Crystal record: MgTiNi2Bi2 (R3m)

The starting structure is that of ScNiBi (F-43m), with Sc replaced by equal parts of Mg and Ti in one ordered arrangement.

We optimised the atoms and lattice with plane-wave PBEsol in VASP, keeping the symmetry. For comparison we relaxed it with the machine-learned potential MACE-MPA-0.

Computing times, on virtual CPUs of a shared server
Method | k-points | One run
PBEsol (VASP) | 7×7×7 | 2.9 min on 1 CPU
MACE-MPA-0 | n/a | under 1 s on 1 CPU
One run is the wall time to compute the 6-atom cell from scratch, at fixed geometry with those k-points, plus any analysis of its bands, orbitals and charges, which differs between methods.

The properties listed below are for a state with no moment on Ni. Spin-orbit coupling is left out of the properties listed below, though the crystal holds Bi.

Property | Method and value
Band gap (eV) | PBEsol gives 0.05
Formation energy (eV/atom) | PBEsol gives −0.307, MACE-MPA-0 gives −0.240
Volume per atom (Å³) | PBEsol gives 18.74, MACE-MPA-0 gives 19.66
Bulk modulus (GPa) | PBEsol gives 97, MACE-MPA-0 gives 76
Shear modulus (GPa) | PBEsol gives 52, MACE-MPA-0 gives 38
Highest TO phonon at Γ (cm⁻¹) | PBEsol gives 257, MACE-MPA-0 gives 204

At 0 K, PBEsol finds no imaginary vibration at the zone centre.

The crystal is trigonal (R3m). Its primitive cell in extended XYZ format, in Å:
6
Lattice="-2.1463 3.7175 0 2.1463 3.7175 0 -2.1463 -1.2392 -7.0478" pbc="T T T"
Mg -2.146 3.718 -5.277
Ti 0 2.478 -1.801
Ni 0 4.957 -0.967
Ni 0 2.478 -4.289
Bi 0 2.478 -7.043
Bi -2.146 1.239 -3.529